Relaxed structures: MnS

In MnS, every S atom was replaced by O, Se or Te. Each began in the structure of MnS, and the atoms and the lattice relaxed within its symmetry.

MnSe (R-3m), held on the lattice of MnS, spin-polarized, relaxed in PBEsol (VASP):
{"group": "R-3m", "cell": {"a": 3.574, "c": 8.654}, "sites": [["Mn", "3a", 0, 0, 0], ["Se", "3b", 0, 0, 0.5]]}
